Relaxed structures: MgZnO2

The outermost plane of Mg on both faces of a (010) film of MgZnO2 was replaced by Cu, Cd or Sn. The film has 16 atoms in its cell. They relaxed, at the in-plane lattice that an earlier step gave it.

A (010) film of MgZnO2, about 11 Å thick ({10-10} on the underlying hexagonal axes), relaxed in PBEsol (VASP):
16
Lattice="5.1615 0 0 0 3.2733 0 0 0 22.3883" pbc="T T F"
O 0.607 1.637 6.524
Mg 2.474 1.637 6.81
Zn 0.035 0 7.356
O 3.203 0 7.468
O 0.627 0 9.316
Zn 2.595 0 9.388
Mg 0.036 1.637 10.202
O 3.217 1.637 10.29
O 0.636 1.637 12.098
Mg 2.616 1.637 12.187
Zn 0.014 0 13
O 3.208 0 13.072
O 0.623 0 14.921
Zn 2.616 0 15.033
Mg 5.055 1.637 15.578
O 3.188 1.637 15.864

A (010) film of MgZnO2, about 11 Å thick ({10-10} on the underlying hexagonal axes), with Cu for the outermost Mg, spin-polarized, relaxed in PBEsol (VASP):
16
Lattice="5.1615 0 0 0 3.2733 0 0 0 22.3257" pbc="T T F"
O 0.691 1.637 6.542
Cu 2.483 1.637 6.943
Zn 0.064 0 7.313
O 3.246 0 7.44
O 0.587 0 9.283
Zn 2.552 0 9.356
Mg 5.156 1.637 10.168
O 3.176 1.637 10.262
O 0.596 1.637 12.063
Mg 2.575 1.637 12.157
O 3.168 0 13.042
Zn 5.132 0 12.97
O 0.666 0 14.885
Zn 2.645 0 15.013
Cu 5.064 1.637 15.382
O 3.272 1.637 15.784

A (010) film of MgZnO2, about 11 Å thick ({10-10} on the underlying hexagonal axes), with Cd for the outermost Mg, relaxed in PBEsol (VASP):
16
Lattice="5.1615 0 0 0 3.2733 0 0 0 22.3257" pbc="T T F"
O 0.405 1.637 6.315
Cd 2.507 1.637 6.408
Zn 0.077 0 7.323
O 3.288 0 7.528
O 0.644 0 9.246
Zn 2.609 0 9.372
Mg 0.04 1.637 10.147
O 3.225 1.637 10.29
O 0.644 1.637 12.035
Mg 2.62 1.637 12.179
Zn 0.028 0 12.954
O 3.224 0 13.08
O 0.708 0 14.798
Zn 2.658 0 15.002
Cd 5.087 1.637 15.918
O 2.986 1.637 16.011

A (010) film of MgZnO2, about 11 Å thick ({10-10} on the underlying hexagonal axes), with Sn for the outermost Mg, relaxed in PBEsol (VASP):
16
Lattice="5.1615 0 0 0 3.2733 0 0 0 22.3257" pbc="T T F"
Sn 2.653 1.637 6
O 0.715 1.637 6.664
O 3.194 0 7.364
Zn 0.066 0 7.456
Zn 2.525 0 9.265
O 0.555 0 9.367
O 3.134 1.637 10.196
Mg 5.113 1.637 10.24
O 0.553 1.637 12.129
Mg 2.532 1.637 12.086
O 3.136 0 12.958
Zn 5.106 0 13.061
Zn 2.647 0 14.87
O 0.613 0 14.962
O 3.296 1.637 15.661
Sn 0.072 1.637 16.326
